Relaxed structures: KLiCu2Cl4

One point defect at a time was put into KLiCu2Cl4: Cl vacancy; Li-on-Cu antisite. The perfect cell has 32 atoms. Its lattice was held, and the atoms relaxed.

KLiCu2Cl4 (I222), relaxed in PBEsol:
{"group": "I222", "cell": {"a": 6.331, "b": 7.302, "c": 7.999}, "sites": [["Cl", "8k", 0.231, 0.1729, 0.3264], ["Cu", "4j", 0, 0.5, 0.1585], ["K", "2a", 0, 0, 0], ["Li", "2c", 0, 0, 0.5]]}

KLiCu2Cl4 (I222), relaxed in r2SCAN:
{"group": "I222", "cell": {"a": 6.42, "b": 7.366, "c": 8.005}, "sites": [["Cl", "8k", 0.231, 0.1717, 0.3275], ["Cu", "4j", 0, 0.5, 0.1596], ["K", "2a", 0, 0, 0], ["Li", "2c", 0, 0, 0.5]]}

KLiCu2Cl4 (I222), relaxed in r2SCAN+D3(BJ):
{"group": "I222", "cell": {"a": 6.377, "b": 7.224, "c": 7.826}, "sites": [["Cl", "8k", 0.2294, 0.1765, 0.3266], ["Cu", "4j", 0, 0.5, 0.1629], ["K", "2a", 0, 0, 0], ["Li", "2c", 0, 0, 0.5]]}

A neutral Cl vacancy in KLiCu2Cl4 (I222), 32-atom cell, spin-polarized, relaxed in HSE06:
31
Lattice="-6.4751 -7.6005 0 -6.4751 7.6005 0 -6.4751 0 -8.1974" pbc="T T T"
K -12.676 -0.019 -8.126
Cu -12.957 -3.7 -6.888
Cl -8.188 2.602 -6.864
Cu -12.91 3.671 -6.871
Cl -11.243 5.034 -6.867
Cl -11.102 -2.626 -6.824
Cl -14.707 2.456 -6.844
Cl -14.272 -1.23 -5.659
Cu -15.65 0.602 -5.557
Cl -8.001 -1.268 -5.426
Cl -11.416 1.341 -5.37
Cu -9.692 0.06 -5.3
K -9.676 4.098 -4.187
K -9.756 -3.762 -4.107
Li -13 0.008 -4.074
Li -7.03 -0.774 -3.369
Cu -3.474 0.389 -3.269
Cl -11.524 -1.254 -2.681
Cl -7.942 -6.298 -2.638
Cl -4.908 -1.203 -2.624
Cu -9.923 0.189 -2.576
Cl -8.001 1.169 -2.528
Cl -8.107 -2.576 -1.586
Cu -6.578 -4.115 -1.467
Cl -4.671 2.551 -1.428
Cu -6.469 3.726 -1.388
Cl -8.226 4.956 -1.413
Cl -11.203 2.366 -1.322
Li -9.684 -3.726 -0.069
Li -9.726 3.724 -0.077
K -0.163 -0.13 -0.032

A neutral Cl vacancy in KLiCu2Cl4 (I222), 32-atom cell, spin-polarized, relaxed in PBEsol:
31
Lattice="-6.3314 -7.3022 0 -6.3314 7.3022 0 -6.3314 0 -7.9993" pbc="T T T"
K -12.424 -0.012 -7.961
K -6.382 -0.109 -7.933
Cu -12.752 -3.485 -6.831
Cu -12.617 3.469 -6.758
Cl -10.882 -2.473 -6.678
Cl -14.413 2.295 -6.67
Cl -8.013 2.413 -6.72
Cl -11.005 4.857 -6.619
Cl -13.957 -1.35 -5.561
Cu -15.172 0.534 -5.37
Cl -7.864 -1.259 -5.343
Cl -11.219 1.328 -5.264
Cu -9.521 0.057 -5.116
K -9.581 -3.609 -4.027
K -9.454 3.839 -4.047
Li -12.733 -0.054 -3.947
Li -6.93 -0.776 -3.273
Cu -3.312 0.376 -3.156
Cl -11.203 -1.23 -2.567
Cl -4.763 -1.16 -2.584
Cu -9.731 0.335 -2.589
Cl -7.728 -5.956 -2.485
Cl -7.802 1.274 -2.54
Cl -7.902 -2.388 -1.527
Cu -6.537 -4.07 -1.358
Cl -10.926 2.258 -1.369
Cl -4.565 2.399 -1.429
Cl -8.001 4.875 -1.407
Cu -6.337 3.562 -1.287
Li -9.481 -3.552 -0.063
Li -9.497 3.63 -0.112

A neutral Cl vacancy in KLiCu2Cl4 (I222), 32-atom cell, spin-polarized, relaxed in r2SCAN:
31
Lattice="-6.4198 -7.3664 0 -6.4198 7.3664 0 -6.4198 0 -8.0047" pbc="T T T"
K -6.466 -0.056 -7.963
K -12.637 0.012 -7.962
Cu -12.904 -3.52 -6.764
Cl -11.034 -2.475 -6.657
Cl -14.606 2.328 -6.662
Cl -8.109 2.453 -6.67
Cu -12.823 3.557 -6.74
Cl -11.153 4.907 -6.635
Cl -14.183 -1.311 -5.55
Cl -7.951 -1.293 -5.368
Cu -15.588 0.481 -5.419
Cl -11.35 1.312 -5.289
Cu -9.646 0.016 -5.188
K -9.686 -3.685 -4.022
Li -12.913 -0.032 -3.976
K -9.578 3.845 -4.041
Li -6.97 -0.77 -3.326
Cu -3.394 0.324 -3.15
Cl -7.879 -6.056 -2.559
Cl -11.379 -1.254 -2.598
Cl -4.852 -1.229 -2.551
Cu -9.798 0.207 -2.636
Cl -7.915 1.244 -2.558
Cl -8.046 -2.405 -1.518
Cl -11.081 2.316 -1.366
Cl -4.639 2.43 -1.401
Cl -8.114 4.914 -1.38
Cu -6.476 -3.881 -1.337
Cu -6.397 3.646 -1.279
Li -9.62 3.661 -0.077
Li -9.607 -3.615 -0.031

A neutral Cl vacancy in KLiCu2Cl4 (I222), 32-atom cell, spin-polarized, relaxed in r2SCAN+D3(BJ):
31
Lattice="-6.3771 -7.2241 0 -6.3771 7.2241 0 -6.3771 0 -7.8258" pbc="T T T"
K -12.586 0.014 -7.795
K -6.349 -0.04 -7.742
Cu -12.851 -3.437 -6.594
Cu -12.723 3.482 -6.562
Cl -10.974 -2.393 -6.502
Cl -14.526 2.274 -6.532
Cl -8.064 2.348 -6.507
Cl -11.055 4.84 -6.457
Cl -14.107 -1.331 -5.421
Cl -7.894 -1.299 -5.285
Cu -15.527 0.463 -5.317
Cl -11.304 1.31 -5.174
Cu -9.587 0.021 -5.111
K -9.631 -3.609 -3.945
Li -12.829 -0.06 -3.877
K -9.508 3.742 -3.932
Li -6.922 -0.782 -3.258
Cu -3.4 0.352 -3.043
Cu -9.735 0.262 -2.567
Cl -7.803 -5.903 -2.487
Cl -11.278 -1.252 -2.53
Cl -4.819 -1.249 -2.481
Cl -7.82 1.261 -2.544
Cl -8 -2.335 -1.471
Cl -4.589 2.347 -1.371
Cl -8.038 4.883 -1.364
Cu -6.494 -3.901 -1.34
Cl -10.976 2.258 -1.339
Cu -6.343 3.58 -1.277
Li -9.55 3.649 -0.088
Li -9.537 -3.544 -0.018

A neutral Li-on-Cu antisite in KLiCu2Cl4 (I222), 32-atom cell, relaxed in HSE06:
32
Lattice="-6.4751 -7.6005 0 -6.4751 7.6005 0 -6.4751 0 -8.1974" pbc="T T T"
Li -9.72 -3.744 -8.16
Li -9.705 3.744 -8.16
Cu -12.95 3.8 -6.861
Cl -11.167 -2.504 -6.78
Cl -14.692 2.546 -6.82
Cl -8.258 2.504 -6.78
Cl -11.208 5.054 -6.82
Li -12.95 -3.8 -6.501
Cl -11.444 -6.296 -5.523
Cl -14.456 -1.305 -5.523
Cl -7.939 -1.229 -5.492
Cu -16.188 0 -5.494
Cu -9.713 0 -5.5
Cl -11.487 1.229 -5.492
K -9.615 -3.745 -4.099
Li -12.948 -0.048 -4.127
Li -6.477 0.048 -4.127
K -9.81 3.745 -4.099
Cl -7.959 -6.362 -2.762
Cl -4.991 -1.238 -2.762
Cu -9.713 0 -2.776
Cu -3.238 0 -2.785
Cl -11.452 -1.261 -2.716
Cl -7.973 1.261 -2.716
Cu -6.475 -3.8 -1.387
Cl -4.72 2.559 -1.425
Cu -6.475 3.8 -1.376
Cl -8.23 5.042 -1.425
Cl -8.203 -2.55 -1.319
Cl -11.222 2.55 -1.319
K -6.424 0 -0.016
K -0.051 0 -0.016

A neutral Li-on-Cu antisite in KLiCu2Cl4 (I222), 32-atom cell, relaxed in PBEsol:
32
Lattice="-6.3314 -7.3022 0 -6.3314 7.3022 0 -6.3314 0 -7.9993" pbc="T T T"
Li -9.49 -3.564 -7.965
Li -9.504 3.564 -7.965
Cu -12.663 3.651 -6.754
Cl -10.895 -2.298 -6.599
Cl -8.099 2.298 -6.599
Cl -14.365 2.389 -6.638
Cl -10.961 4.913 -6.638
Li -12.663 -3.651 -6.385
Cl -11.183 -5.989 -5.417
Cl -14.142 -1.313 -5.417
Cl -7.756 -1.24 -5.368
Cl -11.239 1.24 -5.368
Cu -15.828 0 -5.306
Cu -9.497 0 -5.325
K -9.401 -3.596 -4.003
Li -12.658 -0.064 -4.017
Li -6.336 0.064 -4.017
K -9.593 3.596 -4.003
Cu -9.497 0 -2.783
Cu -3.166 0 -2.768
Cl -7.784 -6.054 -2.667
Cl -4.879 -1.248 -2.667
Cl -11.186 -1.278 -2.608
Cl -7.808 1.278 -2.608
Cl -4.625 2.391 -1.442
Cl -8.038 4.911 -1.442
Cu -6.331 -3.651 -1.332
Cl -8.018 -2.4 -1.282
Cl -10.976 2.4 -1.282
Cu -6.331 3.651 -1.298
K -6.279 0.017 -0.011
K -0.053 -0.017 -0.011

A neutral Li-on-Cu antisite in KLiCu2Cl4 (I222), 32-atom cell, relaxed in r2SCAN:
32
Lattice="-6.4198 -7.3664 0 -6.4198 7.3664 0 -6.4198 0 -8.0047" pbc="T T T"
Li -9.636 -3.618 -7.979
Li -9.623 3.618 -7.979
Cu -12.84 3.683 -6.749
Cl -11.061 -2.35 -6.618
Cl -8.198 2.35 -6.618
Cl -14.564 2.415 -6.65
Cl -11.115 4.951 -6.65
Li -12.84 -3.683 -6.293
Cl -11.344 -6.048 -5.406
Cl -14.336 -1.319 -5.406
Cl -7.869 -1.244 -5.373
Cl -11.391 1.244 -5.373
Cu -16.05 0 -5.312
Cu -9.63 0 -5.332
K -9.532 -3.633 -4.005
Li -12.834 -0.052 -4.021
Li -6.426 0.052 -4.021
K -9.728 3.633 -4.005
Cu -9.63 0 -2.769
Cu -3.21 0 -2.757
Cl -7.895 -6.115 -2.675
Cl -4.944 -1.251 -2.675
Cl -11.345 -1.279 -2.624
Cl -7.914 1.279 -2.624
Cu -6.42 -3.683 -1.361
Cl -4.687 2.425 -1.426
Cl -8.152 4.942 -1.426
Cl -8.127 -2.424 -1.307
Cl -11.132 2.424 -1.307
Cu -6.42 3.683 -1.304
K -6.373 0.008 -0.014
K -0.046 -0.008 -0.014

A neutral Li-on-Cu antisite in KLiCu2Cl4 (I222), 32-atom cell, relaxed in r2SCAN+D3(BJ):
32
Lattice="-6.3771 -7.2241 0 -6.3771 7.2241 0 -6.3771 0 -7.8258" pbc="T T T"
Li -9.574 -3.555 -7.804
Li -9.558 3.555 -7.804
Cu -12.754 3.612 -6.569
Cl -10.987 -2.277 -6.471
Cl -14.478 2.332 -6.496
Cl -8.145 2.277 -6.471
Cl -11.031 4.892 -6.496
Li -12.754 -3.612 -6.069
Cl -11.281 -5.893 -5.289
Cl -14.228 -1.331 -5.289
Cl -7.806 -1.257 -5.264
Cu -9.566 0 -5.252
Cl -11.325 1.257 -5.264
Cu -15.943 0 -5.215
K -9.47 -3.568 -3.915
Li -12.747 -0.049 -3.933
Li -6.384 0.049 -3.933
K -9.661 3.568 -3.915
Cu -9.566 0 -2.695
Cu -3.189 0 -2.665
Cl -7.832 -5.967 -2.609
Cl -11.279 -1.289 -2.563
Cl -4.923 -1.258 -2.609
Cl -7.852 1.289 -2.563
Cl -4.646 2.345 -1.401
Cl -8.109 4.88 -1.401
Cu -6.377 -3.612 -1.347
Cl -8.084 -2.345 -1.29
Cl -11.047 2.345 -1.29
Cu -6.377 3.612 -1.296
K -6.341 0.005 -0.017
K -0.036 -0.005 -0.017
